Relaxed structures: Ni3GeS4

The Ni and Ge atoms of Ni3GeS4 were arranged in different patterns on the sites that they share. All patterns used one cell of 16 atoms with 8 of these sites, and the atoms and the lattice relaxed.

Ni3GeS4 (Fmm2), relaxed in r2SCAN:
{"group": "Fmm2", "cell": {"a": 7.193, "b": 7.203, "c": 10.25}, "sites": [["Ge", "4a", 0, 0, 0.5001], ["Ni", "4a", 0, 0, 0.0001], ["Ni", "8b", 0.25, 0.25, 0.2501], ["S", "8c", 0, 0.24, 0.1302], ["S", "8d", 0.2402, 0, 0.8696]]}

Ni3GeS4 (Fmm2), relaxed in PBEsol:
{"group": "Fmm2", "cell": {"a": 7.153, "b": 7.165, "c": 10.188}, "sites": [["Ge", "4a", 0, 0, 0.5001], ["Ni", "4a", 0, 0, 0.0001], ["Ni", "8b", 0.25, 0.25, 0.2501], ["S", "8c", 0, 0.2369, 0.1317], ["S", "8d", 0.2372, 0, 0.8681]]}

Ni3GeS4 (Amm2), relaxed in r2SCAN:
{"group": "Amm2", "cell": {"a": 3.577, "b": 7.205, "c": 10.311}, "sites": [["Ge", "2b", 0.5, 0, 0.4698], ["Ni", "2b", 0.5, 0, 0.9878], ["Ni", "4d", 0, 0.2412, 0.2297], ["S", "2a", 0, 0, 0.106], ["S", "2a", 0, 0, 0.6159], ["S", "4e", 0.5, 0.2373, 0.8511]]}

Ni3GeS4 (Amm2), relaxed in PBEsol:
{"group": "Amm2", "cell": {"a": 3.551, "b": 7.183, "c": 10.234}, "sites": [["Ge", "2b", 0.5, 0, 0.4697], ["Ni", "2b", 0.5, 0, 0.9868], ["Ni", "4d", 0, 0.241, 0.2299], ["S", "2a", 0, 0, 0.1057], ["S", "2a", 0, 0, 0.6189], ["S", "4e", 0.5, 0.2338, 0.8501]]}

Ni3GeS4 (Pmm2), relaxed in PBEsol:
{"group": "Pmm2", "cell": {"a": 3.566, "b": 7.17, "c": 5.109}, "sites": [["Ge", "1c", 0.5, 0, 0.4816], ["Ni", "1d", 0.5, 0.5, 0.5396], ["Ni", "2g", 0, 0.2513, 0.0135], ["S", "1a", 0, 0, 0.7854], ["S", "1b", 0, 0.5, 0.7704], ["S", "2h", 0.5, 0.2752, 0.2526]]}

Ni3GeS4 (Pc), relaxed in PBEsol:
{"group": "Pc", "cell": {"a": 6.182, "b": 7.265, "c": 6.058, "beta": 110.36}, "sites": [["Ge", "2a", 0.9668, 0.3646, 0.9638], ["Ni", "2a", 0.4907, 0.1531, 0.0489], ["Ni", "2a", 0.5021, 0.3504, 0.4594], ["Ni", "2a", 0.9609, 0.1383, 0.4841], ["S", "2a", 0.1128, 0.1037, 0.8668], ["S", "2a", 0.1251, 0.3637, 0.3714], ["S", "2a", 0.5768, 0.3773, 0.8477], ["S", "2a", 0.606, 0.0844, 0.4082]]}
